SnIn2Se2Te2 (R3m)

SnIn2Se2Te2 was modelled from SnSb2Se2Te2 (R3m; itself made from GeSb2Te4 by substitution) by replacing Sb by In.

rVV10: plane-wave DFT, gave the structure
r2SCAN+rVV10: meta-GGA DFT, relaxed for itself

Computing times, on virtual CPUs of a shared AMD EPYC server
Method | k-points | One run
rVV10 | 10×10×10 | 2.5 min on 1 CPU
r2SCAN+rVV10 | 10×10×10 | 54 s on 2 CPUs
HSE06 | 5×5×5 | 50 s on 4 CPUs
One run is the wall time to compute the 7-atom cell from scratch, at fixed geometry with those k-points, plus any analysis of its bands, orbitals and charges, which differs between methods.

The density of states is a broadened average over interpolated bands, and can be 20% or more from the value at the Fermi level itself. The geometry comes from the rVV10 functional, which tends to make lattice constants too large, by up to about 3%.

Property | Method and value
Formation energy (eV/atom) | rVV10 gives −0.358, r2SCAN+rVV10 gives −0.472
Volume per atom (Å³) | rVV10 gives 29.80, r2SCAN+rVV10 gives 28.40
Density of states at E_F (states/eV per atom) | rVV10 gives 0.26, r2SCAN+rVV10 gives 0.22
Highest phonon at Γ (cm⁻¹) | rVV10 gives 164, r2SCAN+rVV10 gives 182

It has no band gap in rVV10.

At 0 K, rVV10 finds no imaginary vibration at the zone centre.

The crystal is trigonal, R3m (No. 160, hexagonal axes), with a = 4.233 Å, c = 40.325 Å. Its sites are Se 3a (0, 0, 0.1290), 3a (0, 0, 0.2949); Sn 3a (0, 0, 0.5729); In 3a (0, 0, 0.4300), 3a (0, 0, 0.9973); Te 3a (0, 0, 0.8645), 3a (0, 0, 0.7114).